Relaxed structures: BaSrRu2O6

In BaSrRu2O6, every Ru atom was replaced by Hf or Ta. Each began in the structure of BaSrRu2O6, and the atoms and the lattice relaxed within its symmetry.

BaSrTa2O6 (Amm2), relaxed in PBEsol (GPAW):
{"group": "Amm2", "cell": {"a": 7.717, "b": 3.159, "c": 10.876}, "sites": [["Ba", "2b", 0.5, 0, 0.2521], ["O", "2a", 0, 0, 0.0601], ["O", "2b", 0.5, 0, 0.9605], ["O", "4c", 0.193, 0, 0.3761], ["O", "4c", 0.2865, 0, 0.6193], ["Sr", "2a", 0, 0, 0.7423], ["Ta", "4c", 0.2454, 0, 0.9971]]}

BaSrTa2O6 (Amm2), held on the lattice of BaSrRu2O6, relaxed in PBEsol (GPAW):
{"group": "Amm2", "cell": {"a": 7.448, "b": 3.242, "c": 10.309}, "sites": [["Ba", "2b", 0.5, 0, 0.2503], ["O", "2a", 0, 0, 0.0705], ["O", "2b", 0.5, 0, 0.957], ["O", "4c", 0.1896, 0, 0.3742], ["O", "4c", 0.2878, 0, 0.6187], ["Sr", "2a", 0, 0, 0.7441], ["Ta", "4c", 0.243, 0, 0.9961]]}
